Relaxed structures: Li2CrBr4

Biaxial strain was applied to Li2CrBr4 in the (010) plane. Positive strain is tensile. The atoms and the rest of the lattice relaxed, so that the only stress is the imposed one.

Li2CrBr4 (C2/m), spin-polarized, relaxed in PBEsol (GPAW):
{"group": "C2/m", "cell": {"a": 7.752, "b": 10.624, "c": 3.861, "beta": 92.06}, "sites": [["Br", "4h", 0, 0.2387, 0.5], ["Br", "4i", 0.2442, 0, 0.947], ["Cr", "2c", 0, 0, 0.5], ["Li", "4e", 0.25, 0.25, 0]]}

Li2CrBr4 (C2/m), -0.8% biaxial strain in the (010) plane, spin-polarized, relaxed in HSE06 (VASP):
{"group": "C2/m", "cell": {"a": 7.885, "b": 10.782, "c": 3.937, "beta": 93.64}, "sites": [["Br", "4h", 0, 0.2384, 0.5], ["Br", "4i", 0.2428, 0, 0.958], ["Cr", "2c", 0, 0, 0.5], ["Li", "4e", 0.25, 0.25, 0]]}

Li2CrBr4 (C2/m), -0.8% biaxial strain in the (010) plane, spin-polarized, relaxed in PBEsol (GPAW):
{"group": "C2/m", "cell": {"a": 7.69, "b": 10.673, "c": 3.83, "beta": 92.06}, "sites": [["Br", "4h", 0, 0.238, 0.5], ["Br", "4i", 0.2464, 0, 0.9489], ["Cr", "2c", 0, 0, 0.5], ["Li", "4e", 0.25, 0.25, 0]]}

Li2CrBr4 (C2/m), -0.8% biaxial strain in the (010) plane, spin-polarized, relaxed in r2SCAN (VASP):
{"group": "C2/m", "cell": {"a": 7.788, "b": 10.756, "c": 3.899, "beta": 93.04}, "sites": [["Br", "4h", 0, 0.2392, 0.5], ["Br", "4i", 0.2461, 0, 0.9556], ["Cr", "2c", 0, 0, 0.5], ["Li", "4e", 0.25, 0.25, 0]]}

Li2CrBr4 (C2/m), +0.8% biaxial strain in the (010) plane, spin-polarized, relaxed in HSE06 (VASP):
{"group": "C2/m", "cell": {"a": 8.012, "b": 10.666, "c": 4.001, "beta": 93.64}, "sites": [["Br", "4h", 0, 0.2401, 0.5], ["Br", "4i", 0.2382, 0, 0.9551], ["Cr", "2c", 0, 0, 0.5], ["Li", "4e", 0.25, 0.25, 0]]}

Li2CrBr4 (C2/m), +0.8% biaxial strain in the (010) plane, spin-polarized, relaxed in PBEsol (GPAW):
{"group": "C2/m", "cell": {"a": 7.814, "b": 10.577, "c": 3.892, "beta": 92.06}, "sites": [["Br", "4h", 0, 0.2395, 0.5], ["Br", "4i", 0.2418, 0, 0.9451], ["Cr", "2c", 0, 0, 0.5], ["Li", "4e", 0.25, 0.25, 0]]}

Li2CrBr4 (C2/m), +0.8% biaxial strain in the (010) plane, spin-polarized, relaxed in r2SCAN (VASP):
{"group": "C2/m", "cell": {"a": 7.913, "b": 10.641, "c": 3.962, "beta": 93.04}, "sites": [["Br", "4h", 0, 0.2409, 0.5], ["Br", "4i", 0.2417, 0, 0.9527], ["Cr", "2c", 0, 0, 0.5], ["Li", "4e", 0.25, 0.25, 0]]}

Li2CrBr4 (C2/m), +1.6% biaxial strain in the (010) plane, spin-polarized, relaxed in HSE06 (VASP):
{"group": "C2/m", "cell": {"a": 8.076, "b": 10.612, "c": 4.033, "beta": 93.64}, "sites": [["Br", "4h", 0, 0.241, 0.5], ["Br", "4i", 0.236, 0, 0.9536], ["Cr", "2c", 0, 0, 0.5], ["Li", "4e", 0.25, 0.25, 0]]}

Li2CrBr4 (C2/m), +1.6% biaxial strain in the (010) plane, spin-polarized, relaxed in PBEsol (GPAW):
{"group": "C2/m", "cell": {"a": 7.876, "b": 10.531, "c": 3.922, "beta": 92.06}, "sites": [["Br", "4h", 0, 0.2402, 0.5], ["Br", "4i", 0.2394, 0, 0.9434], ["Cr", "2c", 0, 0, 0.5], ["Li", "4e", 0.25, 0.25, 0]]}

Li2CrBr4 (C2/m), +1.6% biaxial strain in the (010) plane, spin-polarized, relaxed in r2SCAN (VASP):
{"group": "C2/m", "cell": {"a": 7.976, "b": 10.59, "c": 3.993, "beta": 93.04}, "sites": [["Br", "4h", 0, 0.2417, 0.5], ["Br", "4i", 0.2394, 0, 0.9514], ["Cr", "2c", 0, 0, 0.5], ["Li", "4e", 0.25, 0.25, 0]]}

Li2CrBr4 (C2/m), +1.6% biaxial strain in the (010) plane, other dimensions held, spin-polarized, relaxed in HSE06 (VASP):
{"group": "C2/m", "cell": {"a": 8.076, "b": 10.723, "c": 4.033, "beta": 93.64}, "sites": [["Br", "4h", 0, 0.2391, 0.5], ["Br", "4i", 0.2361, 0, 0.9534], ["Cr", "2c", 0, 0, 0.5], ["Li", "4e", 0.25, 0.25, 0]]}

Li2CrBr4 (C2/m), +1.6% biaxial strain in the (010) plane, other dimensions held, spin-polarized, relaxed in PBEsol (GPAW):
{"group": "C2/m", "cell": {"a": 7.876, "b": 10.624, "c": 3.922, "beta": 92.06}, "sites": [["Br", "4h", 0, 0.2385, 0.5], ["Br", "4i", 0.2395, 0, 0.9434], ["Cr", "2c", 0, 0, 0.5], ["Li", "4e", 0.25, 0.25, 0]]}

Li2CrBr4 (C2/m), +1.6% biaxial strain in the (010) plane, other dimensions held, spin-polarized, relaxed in r2SCAN (VASP):
{"group": "C2/m", "cell": {"a": 7.976, "b": 10.695, "c": 3.993, "beta": 93.04}, "sites": [["Br", "4h", 0, 0.2399, 0.5], ["Br", "4i", 0.2396, 0, 0.951], ["Cr", "2c", 0, 0, 0.5], ["Li", "4e", 0.25, 0.25, 0]]}
